Relaxed structures: WSe2

A uniaxial stress strained WSe2 along [0001]. Positive strain is tensile. The atoms and the rest of the lattice relaxed, so that the only stress is the imposed one.

WSe2 (P63/mmc), -1% uniaxial strain along [0001], relaxed in r2SCAN+D3(BJ) (VASP):
{"group": "P6_3/mmc", "cell": {"a": 3.301, "c": 12.943}, "sites": [["Se", "4f", "1/3", "2/3", 0.6215], ["W", "2c", "1/3", "2/3", 0.25]]}

WSe2 (P63/mmc), -1% uniaxial strain along [0001], relaxed in rev-vdW-DF2 (VASP):
{"group": "P6_3/mmc", "cell": {"a": 3.304, "c": 12.964}, "sites": [["Se", "4f", "1/3", "2/3", 0.62], ["W", "2c", "1/3", "2/3", 0.25]]}

WSe2 (P63/mmc), -1% uniaxial strain along [0001], relaxed in LDA (Quantum ESPRESSO):
{"group": "P6_3/mmc", "cell": {"a": 3.252, "c": 12.673}, "sites": [["Se", "4f", "1/3", "2/3", 0.6184], ["W", "2c", "1/3", "2/3", 0.25]]}

WSe2 (P63/mmc), -1% uniaxial strain along [0001], relaxed in r2SCAN+rVV10 (VASP):
{"group": "P6_3/mmc", "cell": {"a": 3.307, "c": 13.037}, "sites": [["Se", "4f", "1/3", "2/3", 0.6222], ["W", "2c", "1/3", "2/3", 0.25]]}

WSe2 (P63/mmc), -2% uniaxial strain along [0001], relaxed in r2SCAN+D3(BJ) (VASP):
{"group": "P6_3/mmc", "cell": {"a": 3.303, "c": 12.812}, "sites": [["Se", "4f", "1/3", "2/3", 0.6204], ["W", "2c", "1/3", "2/3", 0.25]]}

WSe2 (P63/mmc), -2% uniaxial strain along [0001], relaxed in rev-vdW-DF2 (VASP):
{"group": "P6_3/mmc", "cell": {"a": 3.306, "c": 12.833}, "sites": [["Se", "4f", "1/3", "2/3", 0.6189], ["W", "2c", "1/3", "2/3", 0.25]]}

WSe2 (P63/mmc), -2% uniaxial strain along [0001], relaxed in LDA (Quantum ESPRESSO):
{"group": "P6_3/mmc", "cell": {"a": 3.255, "c": 12.545}, "sites": [["Se", "4f", "1/3", "2/3", 0.6173], ["W", "2c", "1/3", "2/3", 0.25]]}

WSe2 (P63/mmc), -2% uniaxial strain along [0001], relaxed in r2SCAN+rVV10 (VASP):
{"group": "P6_3/mmc", "cell": {"a": 3.309, "c": 12.906}, "sites": [["Se", "4f", "1/3", "2/3", 0.6211], ["W", "2c", "1/3", "2/3", 0.25]]}

WSe2 (P63/mmc), -3% uniaxial strain along [0001], relaxed in r2SCAN+D3(BJ) (VASP):
{"group": "P6_3/mmc", "cell": {"a": 3.305, "c": 12.682}, "sites": [["Se", "4f", "1/3", "2/3", 0.6193], ["W", "2c", "1/3", "2/3", 0.25]]}

WSe2 (P63/mmc), -3% uniaxial strain along [0001], relaxed in rev-vdW-DF2 (VASP):
{"group": "P6_3/mmc", "cell": {"a": 3.309, "c": 12.702}, "sites": [["Se", "4f", "1/3", "2/3", 0.6178], ["W", "2c", "1/3", "2/3", 0.25]]}

WSe2 (P63/mmc), -3% uniaxial strain along [0001], relaxed in LDA (Quantum ESPRESSO):
{"group": "P6_3/mmc", "cell": {"a": 3.257, "c": 12.417}, "sites": [["Se", "4f", "1/3", "2/3", 0.6162], ["W", "2c", "1/3", "2/3", 0.25]]}

WSe2 (P63/mmc), -3% uniaxial strain along [0001], relaxed in r2SCAN+rVV10 (VASP):
{"group": "P6_3/mmc", "cell": {"a": 3.311, "c": 12.774}, "sites": [["Se", "4f", "1/3", "2/3", 0.62], ["W", "2c", "1/3", "2/3", 0.25]]}

WSe2 (P63/mmc), -3% uniaxial strain along [0001], other dimensions held, relaxed in r2SCAN+D3(BJ) (VASP):
{"group": "P6_3/mmc", "cell": {"a": 3.299, "c": 12.682}, "sites": [["Se", "4f", "1/3", "2/3", 0.6191], ["W", "2c", "1/3", "2/3", 0.25]]}

WSe2 (P63/mmc), -3% uniaxial strain along [0001], other dimensions held, relaxed in rev-vdW-DF2 (VASP):
{"group": "P6_3/mmc", "cell": {"a": 3.302, "c": 12.702}, "sites": [["Se", "4f", "1/3", "2/3", 0.6176], ["W", "2c", "1/3", "2/3", 0.25]]}

WSe2 (P63/mmc), -3% uniaxial strain along [0001], other dimensions held, relaxed in LDA (Quantum ESPRESSO):
{"group": "P6_3/mmc", "cell": {"a": 3.251, "c": 12.417}, "sites": [["Se", "4f", "1/3", "2/3", 0.616], ["W", "2c", "1/3", "2/3", 0.25]]}

WSe2 (P63/mmc), -3% uniaxial strain along [0001], other dimensions held, relaxed in r2SCAN+rVV10 (VASP):
{"group": "P6_3/mmc", "cell": {"a": 3.305, "c": 12.774}, "sites": [["Se", "4f", "1/3", "2/3", 0.6198], ["W", "2c", "1/3", "2/3", 0.25]]}
